Sr2VGeO6 (Fm-3m)

Sr2VGeO6 was modelled from SrGeO3 (Pm-3m) by replacing 50% of the Ge by V in an ordered pattern.

PBEsol: plane-wave DFT (VASP), gave the structure
LDA+U: plane-wave DFT (GPAW; U = 3.25 eV on V 3d), relaxed for itself
SevenNet-0: machine-learned potential, relaxed for itself

Computing times, on virtual CPUs of a shared Intel Xeon server
Method | k-points | One run
PBEsol (VASP) | 8×8×8 | not given
LDA+U (GPAW) | 8×8×8 | 2.5 min on 4 CPUs
r2SCAN (VASP) | 8×8×8 | not given
r2SCAN-L (VASP) | 8×8×8 | not given
RPA@r2SCAN (VASP) | n/a | not given
SevenNet-0 | n/a | under 1 s on 1 CPU
PBEsol+DMFT (w2dynamics) | 14×14×14 | not given
One run is the wall time to compute the 10-atom cell from scratch, at fixed geometry with those k-points, plus any analysis of its bands, orbitals and charges, which differs between methods. The RPA's time for a cell covers about twenty starts of its program, on the primitive cell and several k-meshes, which count as one run. DMFT's k-points and times are for primitive cells, which can have fewer atoms, and one run covers its bands and all the iterations of its loop.

PBEsol often misses the gap of magnetic compounds like this one. Bulk Sr2VGeO6 was computed with parallel spins. At its relaxed geometry under PBEsol, the lower of two antiparallel starts ends about 45 meV per magnetic atom higher, and no other order was tried.

data_Sr2VGeO6
_symmetry_space_group_name_H-M 'Fm-3m'
_symmetry_Int_Tables_number 225
_cell_length_a 7.644
_cell_length_b 7.644
_cell_length_c 7.644
_cell_angle_alpha 90
_cell_angle_beta 90
_cell_angle_gamma 90
loop_
_atom_site_label
_atom_site_fract_x
_atom_site_fract_y
_atom_site_fract_z
O1 0 0 0.248
V1 0 0 0.5
Ge1 0 0 0
Sr1 0.25 0.25 0.25

At 0 K, PBEsol finds no imaginary vibration at the zone centre, though r2SCAN in the program VASP finds it unstable against strain. Its PBEsol energy of mixing from SrGeO3 and SrVO3 in the Pm-3m structure is +33 meV/atom. The RPA's numerical error is about 5 meV per atom in a crystal with a clear gap and 15 in one without (40 in a magnetic metal), or at times three times that, so it doesn't resolve smaller differences. In RPA@r2SCAN (VASP), at the PBEsol geometry and so with some strain energy, this crystal's formation energy from the elements is −2.715 eV/atom, and its energy of mixing from SrGeO3 and SrVO3 in the Pm-3m structure is 5.3 meV/atom.

Method | Formation energy (eV/atom) | Spin moment per atom (μB) | Volume per atom (Å³) | Bulk modulus (GPa)
PBEsol | −2.594 | 0.10 | 11.17 | 189
LDA+U | n/a | 0.10 | 10.94 | n/a
SevenNet-0 | n/a | n/a | 11.76 | 169

It has no band gap in PBEsol, and the states at the Fermi level are mainly V d. The hybrid HSE06 in the program VASP has no result, as it failed a test of convergence. Dynamical mean-field theory (PBEsol+DMFT in w2dynamics; U = 5.8 eV and J = 0.64 eV on V d; a static U of 8 eV on O p) describes the paramagnet at 600 K. Such results depend on U and J, and a gap is typically 0.6 eV off. The paramagnet is an insulator, whose states are 79% V d just below the gap and 86% just above. It has a gap of about 0.6 eV and unscreened d moments of up to 1.0 μB.